Relaxed structures: SrAg2In5

Films of SrAg2In5 were cut with (010) or (100) faces. Each has the bulk's composition, and bare surfaces. Indices refer to the conventional cell of the ordered crystal (Immm). The in-plane lattice was held at the bulk's, and all atoms relaxed.

SrAg2In5 (Immm), relaxed in PBEsol:
{"group": "Immm", "cell": {"a": 4.411, "b": 8.15, "c": 10.905}, "sites": [["Ag", "4j", 0, 0.5, 0.2567], ["In", "2d", 0, 0.5, 0], ["In", "8l", 0, 0.1913, 0.3536], ["Sr", "2a", 0, 0, 0]]}

The (010) surface of SrAg2In5 (Immm), 12.2 Å film, relaxed in r2SCAN:
24
Lattice="4.4674 0 0 0 11.0458 0 0 0 24.2674" pbc="T T F"
In 2.234 1.708 6.436
In 2.234 9.338 6.436
In 0 0 7.978
Ag 0 2.812 7.982
Ag 0 8.234 7.982
Sr 2.234 5.523 8.199
In 2.234 1.542 9.638
In 2.234 9.504 9.638
In 0 3.898 10.523
In 0 7.148 10.523
Sr 0 0 12.134
Ag 2.234 2.739 12.134
In 2.234 5.523 12.134
Ag 2.234 8.307 12.134
In 0 3.898 13.745
In 0 7.148 13.745
In 2.234 1.542 14.629
In 2.234 9.504 14.629
Sr 2.234 5.523 16.069
In 0 0 16.29
Ag 0 2.812 16.285
Ag 0 8.234 16.285
In 2.234 1.708 17.831
In 2.234 9.338 17.831

The (010) surface of SrAg2In5 (Immm), 12.2 Å film, relaxed in PBEsol:
24
Lattice="4.4105 0 0 0 10.9047 0 0 0 24.2674" pbc="T T F"
In 2.205 1.694 6.456
In 2.205 9.211 6.456
In 0 0 8.014
Ag 0 2.794 7.978
Ag 0 8.11 7.978
Sr 2.205 5.452 8.229
In 2.205 1.537 9.643
In 2.205 9.367 9.643
In 0 3.832 10.526
In 0 7.073 10.526
Sr 0 0 12.134
Ag 2.205 2.693 12.134
In 2.205 5.452 12.134
Ag 2.205 8.212 12.134
In 0 3.832 13.742
In 0 7.073 13.742
In 2.205 1.537 14.624
In 2.205 9.367 14.624
Sr 2.205 5.452 16.039
In 0 0 16.253
Ag 0 2.794 16.289
Ag 0 8.11 16.289
In 2.205 1.694 17.812
In 2.205 9.211 17.812

The (100) surface of SrAg2In5 (Immm), 11.0 Å film, relaxed in r2SCAN:
40
Lattice="11.0458 0 0 0 8.1629 0 0 0 21.8234" pbc="T T F"
In 5.523 0 6.146
In 1.616 2.587 6.331
In 9.43 2.587 6.331
In 1.616 5.576 6.331
In 9.43 5.576 6.331
Ag 2.703 0 6.529
Ag 8.342 0 6.529
Sr 5.523 4.081 6.722
Sr 0 0 8.576
In 3.941 1.554 8.609
In 7.105 1.554 8.609
In 0 4.081 8.606
In 3.941 6.609 8.609
In 7.105 6.609 8.609
Ag 2.814 4.081 8.803
Ag 8.232 4.081 8.803
Ag 2.744 0 10.912
In 5.523 0 10.912
Ag 8.302 0 10.912
In 1.569 2.49 10.912
In 9.476 2.49 10.912
Sr 5.523 4.081 10.912
In 1.569 5.672 10.912
In 9.476 5.672 10.912
Ag 2.814 4.081 13.021
Ag 8.232 4.081 13.021
Sr 0 0 13.248
In 3.941 1.554 13.215
In 7.105 1.554 13.215
In 0 4.081 13.217
In 3.941 6.609 13.215
In 7.105 6.609 13.215
Sr 5.523 4.081 15.102
Ag 2.703 0 15.294
Ag 8.342 0 15.294
In 1.616 2.587 15.493
In 9.43 2.587 15.493
In 1.616 5.576 15.493
In 9.43 5.576 15.493
In 5.523 0 15.677

The (100) surface of SrAg2In5 (Immm), 11.0 Å film, relaxed in PBEsol:
40
Lattice="10.9047 0 0 0 8.1496 0 0 0 21.8234" pbc="T T F"
In 5.452 0 6.173
In 1.604 2.574 6.38
In 9.301 2.574 6.38
In 1.604 5.575 6.38
In 9.301 5.575 6.38
Ag 2.675 0 6.579
Ag 8.229 0 6.579
Sr 5.452 4.075 6.789
Sr 0 0 8.622
In 3.883 1.554 8.643
In 7.022 1.554 8.643
In 0 4.075 8.639
In 3.883 6.595 8.643
In 7.022 6.595 8.643
Ag 2.787 4.075 8.814
Ag 8.117 4.075 8.814
Ag 2.698 0 10.912
In 5.452 0 10.912
Ag 8.207 0 10.912
In 1.557 2.484 10.912
In 9.347 2.484 10.912
Sr 5.452 4.075 10.912
In 1.557 5.665 10.912
In 9.347 5.665 10.912
Ag 2.787 4.075 13.009
Ag 8.117 4.075 13.009
Sr 0 0 13.202
In 3.883 1.554 13.18
In 7.022 1.554 13.18
In 0 4.075 13.184
In 3.883 6.595 13.18
In 7.022 6.595 13.18
Sr 5.452 4.075 15.035
Ag 2.675 0 15.245
Ag 8.229 0 15.245
In 1.604 2.574 15.443
In 9.301 2.574 15.443
In 1.604 5.575 15.443
In 9.301 5.575 15.443
In 5.452 0 15.65
